Relaxed structures: TiAl2

A uniaxial stress strained TiAl2 along [010]. Positive strain is tensile. The atoms and the rest of the lattice relaxed, so that the only stress is the imposed one.

TiAl2 (Cmmm), -1% uniaxial strain along [010], relaxed in PBE:
{"group": "Cmmm", "cell": {"a": 3.942, "b": 12.033, "c": 4.017}, "sites": [["Al", "2b", 0, 0.5, 0], ["Al", "2d", 0, 0, 0.5], ["Al", "4j", 0, 0.3273, 0.5], ["Ti", "4i", 0, 0.1563, 0]]}

TiAl2 (Cmmm), +1% uniaxial strain along [010], relaxed in PBE:
{"group": "Cmmm", "cell": {"a": 3.927, "b": 12.276, "c": 3.996}, "sites": [["Al", "2b", 0, 0.5, 0], ["Al", "2d", 0, 0, 0.5], ["Al", "4j", 0, 0.327, 0.5], ["Ti", "4i", 0, 0.1558, 0]]}

TiAl2 (Cmmm), +2% uniaxial strain along [010], relaxed in PBE:
{"group": "Cmmm", "cell": {"a": 3.92, "b": 12.398, "c": 3.986}, "sites": [["Al", "2b", 0, 0.5, 0], ["Al", "2d", 0, 0, 0.5], ["Al", "4j", 0, 0.3268, 0.5], ["Ti", "4i", 0, 0.1556, 0]]}

TiAl2 (Cmmm), +2% uniaxial strain along [010], other dimensions held, relaxed in PBE:
{"group": "Cmmm", "cell": {"a": 3.934, "b": 12.398, "c": 4.006}, "sites": [["Al", "2b", 0, 0.5, 0], ["Al", "2d", 0, 0, 0.5], ["Al", "4j", 0, 0.3267, 0.5], ["Ti", "4i", 0, 0.1556, 0]]}
